Relaxed structures: HfGe2BiO8

The outermost plane of O on both faces of a (100) film of HfGe2BiO8 was replaced by S or Se. The film has 36 atoms in its cell. They relaxed, at the in-plane lattice that an earlier step gave it.

A (100) film of HfGe2BiO8, about 10 Å thick, relaxed in PBEsol:
36
Lattice="6.8311 0 0 0 6.3757 0 0 0 22.4704" pbc="T T F"
O 0 0.113 6.591
O 3.416 1.219 6.555
Ge 0 1.529 7.605
O 1.167 2.895 7.608
O 5.664 2.895 7.608
Bi 3.416 3.066 7.836
O 2.096 5.186 7.843
O 4.735 5.186 7.843
Ge 3.416 6.369 7.794
Hf 0 4.841 7.924
O 0 0.414 9.025
O 3.416 1.173 9.167
O 0 4.404 9.926
O 3.416 3.502 10.022
Bi 0 0.106 11.235
Hf 3.416 1.608 11.235
O 1.317 2.064 11.235
O 5.514 2.064 11.235
Ge 0 3.228 11.235
Ge 3.416 4.784 11.235
O 2.205 6.069 11.235
O 4.627 6.069 11.235
O 3.416 3.502 12.448
O 0 4.404 12.545
O 3.416 1.173 13.304
O 0 0.414 13.446
Hf 0 4.841 14.546
Bi 3.416 3.066 14.635
O 2.096 5.186 14.628
O 4.735 5.186 14.628
Ge 3.416 6.369 14.677
Ge 0 1.529 14.865
O 1.167 2.895 14.862
O 5.664 2.895 14.862
O 0 0.113 15.879
O 3.416 1.219 15.915

A (100) film of HfGe2BiO8, about 10 Å thick, relaxed in r2SCAN:
36
Lattice="6.8311 0 0 0 6.3757 0 0 0 22.4704" pbc="T T F"
O 0 0.131 6.609
O 3.416 1.2 6.571
Ge 0 1.535 7.621
O 1.171 2.88 7.629
O 5.66 2.88 7.629
Bi 3.416 3.052 7.831
Ge 3.416 6.361 7.807
Hf 0 4.849 7.932
O 2.092 5.202 7.865
O 4.74 5.202 7.865
O 0 0.431 9.044
O 3.416 1.167 9.168
O 0 4.396 9.933
O 3.416 3.516 10.018
Bi 0 0.106 11.235
Hf 3.416 1.613 11.235
O 1.311 2.067 11.235
O 5.52 2.067 11.235
Ge 0 3.227 11.235
Ge 3.416 4.781 11.235
O 2.198 6.052 11.235
O 4.633 6.052 11.235
O 3.416 3.516 12.452
O 0 4.396 12.537
O 3.416 1.167 13.302
O 0 0.431 13.426
Hf 0 4.849 14.538
Bi 3.416 3.052 14.639
O 2.092 5.202 14.606
O 4.74 5.202 14.606
Ge 3.416 6.361 14.664
Ge 0 1.535 14.849
O 1.171 2.88 14.841
O 5.66 2.88 14.841
O 0 0.131 15.861
O 3.416 1.2 15.9

A (100) film of HfGe2BiO8, about 10 Å thick, with S for the outermost O, relaxed in PBEsol:
36
Lattice="6.8311 0 0 0 6.3757 0 0 0 22.3595" pbc="T T F"
S 0 0.243 5.76
S 3.416 0.951 5.802
Ge 0 1.585 7.485
O 1.174 2.924 7.571
O 5.657 2.924 7.571
Bi 3.416 3.199 7.805
Ge 3.416 6.346 7.751
Hf 0 4.736 7.931
O 2.069 5.205 7.863
O 4.762 5.205 7.863
O 0 0.396 8.787
O 3.416 1.206 9.026
O 0 4.358 9.871
O 3.416 3.504 9.97
Bi 0 0.111 11.18
Hf 3.416 1.586 11.18
O 1.347 2.087 11.18
O 5.485 2.087 11.18
Ge 0 3.196 11.18
Ge 3.416 4.793 11.18
O 2.221 6.076 11.18
O 4.61 6.076 11.18
O 3.416 3.504 12.39
O 0 4.358 12.489
O 3.416 1.206 13.333
O 0 0.396 13.572
Hf 0 4.736 14.428
O 2.069 5.205 14.497
O 4.762 5.205 14.497
Bi 3.416 3.199 14.555
Ge 3.416 6.346 14.608
O 1.174 2.924 14.788
O 5.657 2.924 14.788
Ge 0 1.585 14.875
S 0 0.243 16.599
S 3.416 0.951 16.558

A (100) film of HfGe2BiO8, about 10 Å thick, with S for the outermost O, relaxed in r2SCAN:
36
Lattice="6.8311 0 0 0 6.3757 0 0 0 22.3595" pbc="T T F"
S 0 0.278 5.751
S 3.416 0.871 5.777
Ge 0 1.597 7.495
O 1.177 2.913 7.59
O 5.654 2.913 7.59
Bi 3.416 3.212 7.805
Ge 3.416 6.343 7.761
Hf 0 4.737 7.945
O 2.067 5.221 7.893
O 4.764 5.221 7.893
O 0 0.411 8.786
O 3.416 1.207 9.017
O 0 4.344 9.876
O 3.416 3.521 9.963
Bi 0 0.111 11.18
Hf 3.416 1.586 11.18
O 1.345 2.095 11.18
O 5.486 2.095 11.18
Ge 0 3.192 11.18
Ge 3.416 4.791 11.18
O 2.22 6.061 11.18
O 4.611 6.061 11.18
O 3.416 3.521 12.397
O 0 4.344 12.484
O 3.416 1.207 13.343
O 0 0.411 13.573
Hf 0 4.737 14.414
O 2.067 5.221 14.467
O 4.764 5.221 14.467
Bi 3.416 3.212 14.554
Ge 3.416 6.343 14.598
O 1.177 2.913 14.77
O 5.654 2.913 14.77
Ge 0 1.597 14.864
S 0 0.278 16.609
S 3.416 0.871 16.582

A (100) film of HfGe2BiO8, about 10 Å thick, with Se for the outermost O, relaxed in PBEsol:
36
Lattice="6.8311 0 0 0 6.3757 0 0 0 22.3595" pbc="T T F"
Se 0 0.289 5.564
Se 3.416 0.849 5.601
Ge 0 1.604 7.481
O 1.179 2.929 7.585
O 5.653 2.929 7.585
Bi 3.416 3.219 7.802
Ge 3.416 6.344 7.755
Hf 0 4.723 7.947
O 2.061 5.215 7.874
O 4.77 5.215 7.874
O 0 0.392 8.754
O 3.416 1.212 9.012
O 0 4.356 9.876
O 3.416 3.507 9.966
Bi 0 0.11 11.18
Hf 3.416 1.582 11.18
O 1.351 2.091 11.18
O 5.48 2.091 11.18
Ge 0 3.189 11.18
Ge 3.416 4.795 11.18
O 2.221 6.076 11.18
O 4.61 6.076 11.18
O 3.416 3.507 12.393
O 0 4.356 12.484
O 3.416 1.212 13.347
O 0 0.392 13.605
Hf 0 4.723 14.413
O 2.061 5.215 14.486
O 4.77 5.215 14.486
Bi 3.416 3.219 14.557
Ge 3.416 6.344 14.605
O 1.179 2.929 14.775
O 5.653 2.929 14.775
Ge 0 1.604 14.879
Se 0 0.289 16.796
Se 3.416 0.849 16.758

A (100) film of HfGe2BiO8, about 10 Å thick, with Se for the outermost O, relaxed in r2SCAN:
36
Lattice="6.8311 0 0 0 6.3757 0 0 0 22.3595" pbc="T T F"
Se 0 0.305 5.56
Se 3.416 0.808 5.59
Ge 0 1.611 7.485
O 1.181 2.917 7.602
O 5.65 2.917 7.602
Bi 3.416 3.229 7.807
Ge 3.416 6.344 7.758
O 2.064 5.227 7.894
O 4.767 5.227 7.894
Hf 0 4.725 7.957
O 0 0.404 8.751
O 3.416 1.211 9.004
O 0 4.343 9.88
O 3.416 3.523 9.961
Bi 0 0.109 11.18
Hf 3.416 1.579 11.18
O 1.351 2.1 11.18
O 5.481 2.1 11.18
Ge 0 3.186 11.18
Ge 3.416 4.794 11.18
O 2.22 6.062 11.18
O 4.611 6.062 11.18
O 3.416 3.523 12.399
O 0 4.343 12.48
O 3.416 1.211 13.356
O 0 0.404 13.608
Hf 0 4.725 14.402
O 2.064 5.227 14.465
O 4.767 5.227 14.465
Bi 3.416 3.229 14.553
Ge 3.416 6.344 14.601
O 1.181 2.917 14.758
O 5.65 2.917 14.758
Ge 0 1.611 14.875
Se 0 0.305 16.799
Se 3.416 0.808 16.77
